In3GaN2As2 (Pmm2)

In3GaN2As2 was built from In3GaP2As2 (Pmm2; itself made from In2PAs by substitution) by replacing P by N.

How was it computed?
The geometry is from PBEsol (VASP, 520 eV cutoff) under symmetry constraints. Values from the machine-learned potential PET-MAD-S 1.6 follow a separate relaxation.

Computing times, on virtual CPUs of a shared server
Method | k-points | One run
PBEsol (VASP) | 9×9×3 | 3.2 min on 1 CPU
r2SCAN (VASP) | 9×9×3 | 10 min on 1 CPU
PET-MAD-S 1.6 | n/a | under 1 s on 1 CPU
One run is the wall time to compute the 8-atom cell from scratch, at fixed geometry with those k-points, plus any analysis of its bands, orbitals and charges, which differs between methods.

The density of states is a broadened average over interpolated bands, and can be 20% or more from the value at the Fermi level itself.

Where are the atoms?
The crystal is orthorhombic (Pmm2). Its primitive cell in fractional coordinates:
a, b, c = 3.694, 3.878, 11.097 Å; α, β, γ = 90°, 90°, 90°
N 0 0 0.2652
N 0 0 0.7422
Ga 0.5 0 0.3514
As 0.5 0.5 0.0021
As 0.5 0.5 0.4798
In 0 0.5 0.1654
In 0.5 0 0.8506
In 0 0.5 0.6433

What is known of its stability?
At 0 K, PET-MAD-S 1.6 finds no imaginary vibration in a supercell of 32 atoms. In PBEsol it is unstable against its elements.

What does the calculation predict?
Method | Formation energy (eV/atom) | Volume per atom (Å³) | Bulk modulus (GPa) | Density of states at E_F (states/eV per atom)
PBEsol | 0.044 | 19.87 | n/a | 0.21
PET-MAD-S 1.6 | −0.077 | 20.04 | 90 | n/a

It has no band gap in PBEsol.